Relaxed structures: WVS4

One point defect at a time was put into WVS4: S vacancy (next to 3 V); H interstitial. The perfect cell has 24 atoms. Its lattice was held, and the atoms relaxed.

A neutral S vacancy (next to 3 V) in WVS4 (P-6m2), 24-atom cell, relaxed in PBE+D3(BJ) (VASP):
{"group": "P3m1", "cell": {"a": 6.293, "c": 11.847}, "sites": [["S", "1a", 0, 0, 0.081], ["S", "1b", "1/3", "2/3", 0.368], ["S", "1b", "1/3", "2/3", 0.6339], ["S", "3d", 0.0037, 0.5019, 0.8745], ["S", "3d", 0.3325, 0.1663, 0.3679], ["S", "3d", 0.3334, 0.1667, 0.6342], ["S", "3d", 0.5001, 0.0002, 0.1321], ["V", "1b", "1/3", "2/3", 0.0034], ["V", "3d", 0.3727, 0.1864, 0.003], ["W", "1a", 0, 0, 0.5013], ["W", "3d", 0.5, 0, 0.5009]]}

A neutral H interstitial in WVS4 (P-6m2), 24-atom cell, spin-polarized, relaxed in PBE+D3(BJ) (VASP):
{"group": "P3m1", "cell": {"a": 6.293, "c": 11.847}, "sites": [["H", "1a", 0, 0, 0.9901], ["S", "1b", "1/3", "2/3", 0.1121], ["S", "1b", "1/3", "2/3", 0.8682], ["S", "1c", "2/3", "1/3", 0.3574], ["S", "1c", "2/3", "1/3", 0.623], ["S", "3d", 0.1667, 0.3334, 0.3572], ["S", "3d", 0.1667, 0.3334, 0.6232], ["S", "3d", 0.3398, 0.1699, 0.1171], ["S", "3d", 0.3399, 0.1699, 0.8632], ["V", "1c", "2/3", "1/3", 0.9901], ["V", "3d", 0.1621, 0.3243, 0.9901], ["W", "1b", "1/3", "2/3", 0.4902], ["W", "3d", 0.3332, 0.1666, 0.4902]]}
